Relaxed structures: Cu3Sn

Films of Cu3Sn with (100) faces were cut to different thicknesses. Each has the bulk's composition, and bare surfaces. The in-plane lattice was held at the bulk's, and all atoms relaxed.

The (100) surface of Cu3Sn (I4/mmm), 3.8 Å film, relaxed in r2SCAN:
8
Lattice="3.8564 0 0 0 7.5261 0 0 0 14.9153" pbc="T T F"
Sn 1.928 0 6.163
Cu 0 2.056 6.696
Cu 0 5.47 6.696
Cu 1.928 3.763 6.817
Cu 0 0 8.098
Cu 1.928 1.707 8.219
Cu 1.928 5.819 8.219
Sn 0 3.763 8.752

The (100) surface of Cu3Sn (I4/mmm), 3.8 Å film, relaxed in PBEsol:
8
Lattice="3.8307 0 0 0 7.5144 0 0 0 14.9153" pbc="T T F"
Sn 1.915 0 6.174
Cu 0 2.045 6.693
Cu 0 5.47 6.693
Cu 1.915 3.757 6.799
Cu 0 0 8.116
Cu 1.915 1.712 8.223
Cu 1.915 5.802 8.223
Sn 0 3.757 8.741

The (100) surface of Cu3Sn (I4/mmm), 3.8 Å film, relaxed in r2SCAN+SOC:
8
Lattice="3.8549 0 0 0 7.5292 0 0 0 14.9153" pbc="T T F"
Sn 1.927 0 6.161
Cu 0 2.06 6.697
Cu 0 5.47 6.697
Cu 1.927 3.765 6.822
Cu 0 0 8.094
Cu 1.927 1.705 8.219
Cu 1.927 5.824 8.219
Sn 0 3.765 8.755

The (100) surface of Cu3Sn (I4/mmm), 5.7 Å film, relaxed in r2SCAN:
12
Lattice="3.8564 0 0 0 7.5261 0 0 0 16.8305" pbc="T T F"
Sn 1.928 0 6.205
Cu 0 1.85 6.654
Cu 1.928 3.763 6.675
Cu 0 5.676 6.654
Cu 0 0 8.415
Cu 1.928 1.703 8.415
Sn 0 3.763 8.415
Cu 1.928 5.823 8.415
Cu 0 1.85 10.177
Cu 1.928 3.763 10.156
Cu 0 5.676 10.177
Sn 1.928 0 10.625

The (100) surface of Cu3Sn (I4/mmm), 5.7 Å film, relaxed in PBEsol:
12
Lattice="3.8307 0 0 0 7.5144 0 0 0 16.8305" pbc="T T F"
Sn 1.915 0 6.225
Cu 0 1.858 6.654
Cu 1.915 3.757 6.662
Cu 0 5.656 6.654
Cu 0 0 8.415
Cu 1.915 1.71 8.415
Sn 0 3.757 8.415
Cu 1.915 5.804 8.415
Cu 0 1.858 10.176
Cu 1.915 3.757 10.169
Cu 0 5.656 10.176
Sn 1.915 0 10.605

The (100) surface of Cu3Sn (I4/mmm), 5.7 Å film, relaxed in r2SCAN+SOC:
12
Lattice="3.8549 0 0 0 7.5292 0 0 0 16.8305" pbc="T T F"
Sn 1.927 0 6.209
Cu 0 1.85 6.656
Cu 1.927 3.765 6.676
Cu 0 5.679 6.656
Cu 0 0 8.415
Cu 1.927 1.706 8.415
Sn 0 3.765 8.415
Cu 1.927 5.823 8.415
Cu 0 1.85 10.175
Cu 1.927 3.765 10.155
Cu 0 5.679 10.175
Sn 1.927 0 10.622

The (100) surface of Cu3Sn (I4/mmm), 7.7 Å film, relaxed in r2SCAN:
16
Lattice="3.8564 0 0 0 7.5261 0 0 0 18.7458" pbc="T T F"
Sn 1.928 0 6.202
Cu 1.928 3.763 6.649
Cu 0 1.834 6.678
Cu 0 5.692 6.678
Cu 1.928 1.79 8.384
Sn 0 3.763 8.416
Cu 1.928 5.736 8.384
Cu 0 0 8.451
Sn 1.928 0 10.33
Cu 1.928 3.763 10.295
Cu 0 1.973 10.362
Cu 0 5.553 10.362
Cu 0 0 12.096
Cu 1.928 1.929 12.068
Cu 1.928 5.597 12.068
Sn 0 3.763 12.544

The (100) surface of Cu3Sn (I4/mmm), 7.7 Å film, relaxed in PBEsol:
16
Lattice="3.8307 0 0 0 7.5144 0 0 0 18.7458" pbc="T T F"
Sn 1.915 0 6.214
Cu 0 1.847 6.687
Cu 1.915 3.757 6.655
Cu 0 5.667 6.687
Cu 0 0 8.441
Cu 1.915 1.792 8.391
Sn 0 3.757 8.432
Cu 1.915 5.723 8.391
Sn 1.915 0 10.314
Cu 1.915 3.757 10.305
Cu 0 1.966 10.355
Cu 0 5.549 10.355
Cu 0 0 12.091
Cu 1.915 1.91 12.059
Cu 1.915 5.604 12.059
Sn 0 3.757 12.532

The (100) surface of Cu3Sn (I4/mmm), 7.7 Å film, relaxed in r2SCAN+SOC:
16
Lattice="3.8549 0 0 0 7.5292 0 0 0 18.7458" pbc="T T F"
Sn 1.927 0 6.206
Cu 0 1.834 6.68
Cu 1.927 3.765 6.652
Cu 0 5.695 6.68
Cu 1.927 1.791 8.386
Sn 0 3.765 8.416
Cu 1.927 5.738 8.386
Cu 0 0 8.453
Sn 1.927 0 10.33
Cu 1.927 3.765 10.293
Cu 0 1.974 10.36
Cu 0 5.556 10.36
Cu 0 0 12.094
Cu 1.927 1.931 12.066
Cu 1.927 5.598 12.066
Sn 0 3.765 12.54

The (100) surface of Cu3Sn (I4/mmm), 9.6 Å film, relaxed in r2SCAN:
20
Lattice="3.8564 0 0 0 7.5261 0 0 0 20.6611" pbc="T T F"
Sn 1.928 0 6.19
Cu 0 1.844 6.692
Cu 1.928 3.763 6.674
Cu 0 5.682 6.692
Cu 0 0 8.403
Cu 1.928 1.795 8.405
Sn 0 3.763 8.44
Cu 1.928 5.731 8.405
Sn 1.928 0 10.331
Cu 0 1.879 10.331
Cu 1.928 3.763 10.331
Cu 0 5.648 10.331
Sn 0 3.763 12.222
Cu 0 0 12.258
Cu 1.928 1.795 12.257
Cu 1.928 5.731 12.257
Cu 0 1.844 13.969
Cu 1.928 3.763 13.987
Cu 0 5.682 13.969
Sn 1.928 0 14.471

The (100) surface of Cu3Sn (I4/mmm), 9.6 Å film, relaxed in PBEsol:
20
Lattice="3.8307 0 0 0 7.5144 0 0 0 20.6611" pbc="T T F"
Sn 1.915 0 6.223
Cu 0 1.854 6.71
Cu 1.915 3.757 6.685
Cu 0 5.66 6.71
Cu 0 0 8.412
Cu 1.915 1.797 8.424
Cu 1.915 5.718 8.424
Sn 0 3.757 8.456
Sn 1.915 0 10.331
Cu 0 1.876 10.331
Cu 1.915 3.757 10.331
Cu 0 5.638 10.331
Cu 0 0 12.249
Cu 1.915 1.797 12.237
Sn 0 3.757 12.205
Cu 1.915 5.718 12.237
Cu 0 1.854 13.951
Cu 1.915 3.757 13.976
Cu 0 5.66 13.951
Sn 1.915 0 14.438

The (100) surface of Cu3Sn (I4/mmm), 9.6 Å film, relaxed in r2SCAN+SOC:
20
Lattice="3.8549 0 0 0 7.5292 0 0 0 20.6611" pbc="T T F"
Sn 1.927 0 6.193
Cu 0 1.844 6.693
Cu 1.927 3.765 6.675
Cu 0 5.685 6.693
Cu 0 0 8.405
Cu 1.927 1.796 8.406
Sn 0 3.765 8.439
Cu 1.927 5.733 8.406
Sn 1.927 0 10.331
Cu 0 1.881 10.331
Cu 1.927 3.765 10.331
Cu 0 5.648 10.331
Sn 0 3.765 12.222
Cu 0 0 12.257
Cu 1.927 1.796 12.255
Cu 1.927 5.733 12.255
Cu 0 1.844 13.968
Cu 1.927 3.765 13.986
Cu 0 5.685 13.968
Sn 1.927 0 14.468
